Relaxed structures: NbMoS4

In NbMoS4, every Mo atom was replaced by Ti, W or Re. Each began in the structure of NbMoS4, and the atoms and the lattice relaxed within its symmetry.

NbMoS4 (P-6m2), relaxed in PBE+D3(BJ) (VASP):
{"group": "P-6m2", "cell": {"a": 3.224, "c": 11.95}, "sites": [["Mo", "1d", "1/3", "2/3", 0.5], ["Nb", "1e", "2/3", "1/3", 0], ["S", "2h", "1/3", "2/3", 0.1331], ["S", "2i", "2/3", "1/3", 0.3714]]}

NbMoS4 (P-6m2), relaxed in r2SCAN+rVV10 (our DFT code):
{"group": "P-6m2", "cell": {"a": 3.256, "c": 12.303}, "sites": [["Mo", "1d", "1/3", "2/3", 0.5], ["Nb", "1e", "2/3", "1/3", 0], ["S", "2h", "1/3", "2/3", 0.1284], ["S", "2i", "2/3", "1/3", 0.3758]]}

NbTiS4 (P-6m2), relaxed in PBE+D3(BJ) (VASP):
{"group": "P-6m2", "cell": {"a": 3.304, "c": 11.718}, "sites": [["Nb", "1e", "2/3", "1/3", 0], ["S", "2h", "1/3", "2/3", 0.1333], ["S", "2i", "2/3", "1/3", 0.3721], ["Ti", "1d", "1/3", "2/3", 0.5]]}

NbTiS4 (P-6m2), relaxed in rVV10 (our DFT code):
{"group": "P-6m2", "cell": {"a": 3.374, "c": 12.103}, "sites": [["Nb", "1e", "2/3", "1/3", 0], ["S", "2h", "1/3", "2/3", 0.13], ["S", "2i", "2/3", "1/3", 0.3754], ["Ti", "1d", "1/3", "2/3", 0.5]]}

NbTiS4 (P-6m2), relaxed in r2SCAN+rVV10 (our DFT code):
{"group": "P-6m2", "cell": {"a": 3.337, "c": 12.199}, "sites": [["Nb", "1e", "2/3", "1/3", 0], ["S", "2h", "1/3", "2/3", 0.1275], ["S", "2i", "2/3", "1/3", 0.3775], ["Ti", "1d", "1/3", "2/3", 0.5]]}

NbWS4 (P-6m2), relaxed in PBE+D3(BJ) (VASP):
{"group": "P-6m2", "cell": {"a": 3.225, "c": 11.99}, "sites": [["Nb", "1e", "2/3", "1/3", 0], ["S", "2h", "1/3", "2/3", 0.1326], ["S", "2i", "2/3", "1/3", 0.371], ["W", "1d", "1/3", "2/3", 0.5]]}

NbWS4 (P-6m2), relaxed in r2SCAN+rVV10 (our DFT code):
{"group": "P-6m2", "cell": {"a": 3.252, "c": 12.328}, "sites": [["Nb", "1e", "2/3", "1/3", 0], ["S", "2h", "1/3", "2/3", 0.1283], ["S", "2i", "2/3", "1/3", 0.3757], ["W", "1d", "1/3", "2/3", 0.5]]}

NbReS4 (P-6m2), spin-polarized, unstable to distortion according to a learned potential, relaxed in rVV10 (our DFT code):
{"group": "P-6m2", "cell": {"a": 3.331, "c": 11.955}, "sites": [["Nb", "1e", "2/3", "1/3", 0], ["Re", "1d", "1/3", "2/3", 0.5], ["S", "2h", "1/3", "2/3", 0.1327], ["S", "2i", "2/3", "1/3", 0.376]]}

NbReS4 (P-6m2), spin-polarized, unstable to distortion according to a learned potential, relaxed in r2SCAN+rVV10 (our DFT code):
{"group": "P-6m2", "cell": {"a": 3.288, "c": 11.927}, "sites": [["Nb", "1e", "2/3", "1/3", 0], ["Re", "1d", "1/3", "2/3", 0.5], ["S", "2h", "1/3", "2/3", 0.1315], ["S", "2i", "2/3", "1/3", 0.3777]]}
